SrCuMnGe2 (I-4m2)

SrCuMnGe2 was modelled from SrPdMnGe2 (I-4m2) by replacing Pd by Cu.

We optimised the atoms and lattice with plane-wave PBEsol in VASP, keeping the symmetry. We then ran SCAN (GPAW) on the result. For comparison we relaxed it with the machine-learned potential MACE-MPA-0.

Computing times, on virtual CPUs of a shared AMD EPYC server
Method | k-points | One run
PBEsol (VASP) | 9×9×9 | not given
SCAN (GPAW) | 9×9×9 | 8.5 min on 8 CPUs
MACE-MPA-0 | n/a | under 1 s on 1 CPU
PBEsol+DMFT (w2dynamics) | 10×10×10 | not given
One run is the wall time to compute the 5-atom cell from scratch, at fixed geometry with those k-points, plus any analysis of its bands, orbitals and charges, which differs between methods. DMFT's k-points and times are for primitive cells, which can have fewer atoms, and one run covers its bands and all the iterations of its loop.

The formation energy's elemental references include antiferromagnetic fcc Mn. The anisotropy is the energy with the spins across an axis, as a mean over such directions, less that with them along it. Here that axis is the crystal's main axis of symmetry. It is the spin-orbit part alone, with no dipolar or shape energy, for a perfectly ordered crystal at 0 K, from the magnetic force theorem on a finer k-mesh than the one listed (in the first method, 16×16×16). In tests on 17 metals, PBEsol gave the measured sign for 16, but came within a factor of two for only 10. The spins were started parallel, and another order may lie lower.

The crystal is tetragonal (I-4m2). Its primitive cell in JSON:
{"lattice_angstrom": [[0.0, -4.2091, 0.0], [-4.2091, 0.0, 0.0], [2.1045, -2.1045, -5.2195]], "species": ["Mn", "Ge", "Ge", "Sr", "Cu"], "fractional": [[0.25, 0.25, 0.5], [0.3726, 0.6274, 0.2549], [0.6274, 0.3726, 0.7451], [0.0, 0.0, 0.0], [0.75, 0.75, 0.5]]}

Property | PBEsol | MACE-MPA-0 | SCAN
Formation energy (eV/atom) | −0.335 | −0.345 | n/a
Spin moment per atom (μB) | 0.67 | n/a | 0.77
Volume per atom (Å³) | 18.49 | 19.59 | n/a
Magnetocrystalline anisotropy (positive for an easy axis), in meV/atom | −0.007 | n/a | n/a

It has no band gap in PBEsol. Dynamical mean-field theory (PBEsol+DMFT in w2dynamics; U = 6 eV and J = 0.76 eV on Mn d) describes the paramagnet at 600 K. Such results depend on U and J. The paramagnet is a bad metal, in which d electrons of Mn scatter too strongly to form quasiparticles, so it has no mass enhancement. It has unscreened d moments of up to 3.1 μB.

At 0 K, MACE-MPA-0 finds no imaginary vibration in a supercell of 40 atoms.